Relaxed structures: MnFePdNi

Films of MnFePdNi with (110) faces were cut to different thicknesses. Each has the bulk's composition, and bare surfaces. The in-plane lattice was held at the bulk's, and all atoms relaxed.

The (110) surface of MnFePdNi (P4mm), 3.8 Å film, spin-polarized, relaxed in PBEsol (VASP):
8
Lattice="7.0024 0 0 0 3.776 0 0 0 14.8881" pbc="T T F"
Mn 0.113 1.888 6.409
Pd 5.276 0 6.491
Ni 1.737 0 6.638
Fe 3.378 1.888 6.622
Ni 1.737 1.888 8.25
Fe 3.378 0 8.266
Pd 5.276 1.888 8.397
Mn 0.113 0 8.479

The (110) surface of MnFePdNi (P4mm), 5.7 Å film, spin-polarized, relaxed in PBEsol (VASP):
12
Lattice="7.0024 0 0 0 3.776 0 0 0 16.7762" pbc="T T F"
Mn 0.17 1.888 6.305
Pd 5.221 0 6.438
Ni 1.794 0 6.7
Fe 3.322 1.888 6.708
Mn 0.058 0 8.388
Fe 3.461 0 8.388
Ni 1.637 1.888 8.388
Pd 5.342 1.888 8.388
Ni 1.794 0 10.076
Fe 3.322 1.888 10.068
Pd 5.221 0 10.338
Mn 0.17 1.888 10.471

The (110) surface of MnFePdNi (P4mm), 7.6 Å film, spin-polarized, relaxed in PBEsol (VASP):
16
Lattice="7.0024 0 0 0 3.776 0 0 0 18.6643" pbc="T T F"
Mn 0.219 1.888 6.281
Pd 5.161 0 6.43
Ni 1.847 0 6.713
Fe 3.304 1.888 6.759
Mn 0.07 0 8.283
Pd 5.333 1.888 8.33
Ni 1.651 1.888 8.447
Fe 3.422 0 8.495
Ni 1.651 0 10.217
Fe 3.422 1.888 10.169
Pd 5.333 0 10.334
Mn 0.07 1.888 10.381
Fe 3.304 0 11.905
Ni 1.847 1.888 11.951
Pd 5.161 1.888 12.234
Mn 0.219 0 12.383
